Trigonal Pt4NiAl3 from first principles

This crystal was modelled from Rh4CoAl3 (P3m1; itself made from Rh by substitution) by replacing Rh by Pt, then replacing Co by Ni.

The geometry is from PBEsol (VASP, 500 eV cutoff) under symmetry constraints. Values from the machine-learned potential MACE-MPA-0 follow a separate relaxation.

Computing times, on virtual CPUs of a shared server
Method | k-points | One run
PBEsol (VASP) | 16×16×3 | 98 s on 4 CPUs
MACE-MPA-0 | n/a | under 1 s on 1 CPU
One run is the wall time to compute the 8-atom cell from scratch, at fixed geometry with those k-points, plus any analysis of its bands, orbitals and charges, which differs between methods.

The density of states is a broadened average over interpolated bands, and can be 20% or more from the value at the Fermi level itself. The properties listed below are for a state with no moment on Ni.

The crystal is trigonal (P3m1). Its primitive cell in fractional coordinates:
a, b, c = 2.854, 2.854, 16.146 Å; α, β, γ = 90°, 90°, 120°
Al 0.6667 0.3333 0.1212
Al 0 0 0.3713
Al 0.3333 0.6667 0.7603
Ni 0 0 0.8706
Pt 0.3333 0.6667 0.0004
Pt 0.3333 0.6667 0.2463
Pt 0.3333 0.6667 0.4909
Pt 0.6667 0.3333 0.639

At 0 K, MACE-MPA-0 finds no imaginary vibration in a supercell of 32 atoms.

Formation energy (eV/atom): PBEsol gives −0.584, MACE-MPA-0 gives −0.625
Volume per atom (Å³): PBEsol gives 14.23, MACE-MPA-0 gives 14.60
Bulk modulus (GPa): MACE-MPA-0 gives 173
Density of states at E_F (states/eV per atom): PBEsol gives 0.55

It has no band gap in PBEsol, and the states at the Fermi level are mainly Pt d and Ni d.